SrCaAuN (Cmcm)

The starting structure is a calculated one, made by putting other elements into a structure from the Materials Project or the Crystallography Open Database and relaxing it with the learned potential PET-OMat.

The geometry is from r2SCAN (our DFT code, 500 eV cutoff) under symmetry constraints. Values from PBEsol (our DFT code) and the machine-learned potential SevenNet-l3i5 follow a separate relaxation.

Computing times, on virtual CPUs of a shared AMD EPYC server
Method | k-points | One run
r2SCAN (our DFT code) | 10×8×10 | 2.5 min on 1 CPU
r2SCAN (VASP) | 10×8×10 | not given
PBEsol (our DFT code) | 10×8×10 | 85 s on 1 CPU
r2SCAN+SOC (our DFT code) | 10×8×10 | 94 s on 6 CPUs
HSE06 (our DFT code) | 6×5×6 | 45 s on 4 CPUs
SevenNet-l3i5 | n/a | under 1 s on 1 CPU
One run is the wall time to compute the 8-atom cell from scratch, at fixed geometry with those k-points, plus any analysis of its bands, orbitals and charges, which differs between methods.

Property | r2SCAN | PBEsol | SevenNet-l3i5
Formation energy (eV/atom) | −0.873 | −0.775 | −0.776
Volume per atom (Å³) | 21.67 | 20.99 | 22.24
Bulk modulus (GPa) | n/a | n/a | 46

It has no band gap in r2SCAN.

At 0 K, SevenNet-l3i5 finds no imaginary vibration in a supercell of 64 atoms.

The crystal is orthorhombic (Cmcm). Its primitive cell in JSON:
{"lattice_angstrom": [[3.7001, 0.0, 0.0], [0.0, 0.0, 4.9373], [1.85, -9.489, 0.0]], "species": ["N", "N", "Ca", "Ca", "Sr", "Sr", "Au", "Au"], "fractional": [[0.6978, 0.75, 0.6045], [0.3022, 0.25, 0.3955], [0.2804, 0.75, 0.4392], [0.7196, 0.25, 0.5608], [0.1042, 0.75, 0.7915], [0.8958, 0.25, 0.2085], [0.4586, 0.75, 0.0828], [0.5414, 0.25, 0.9172]]}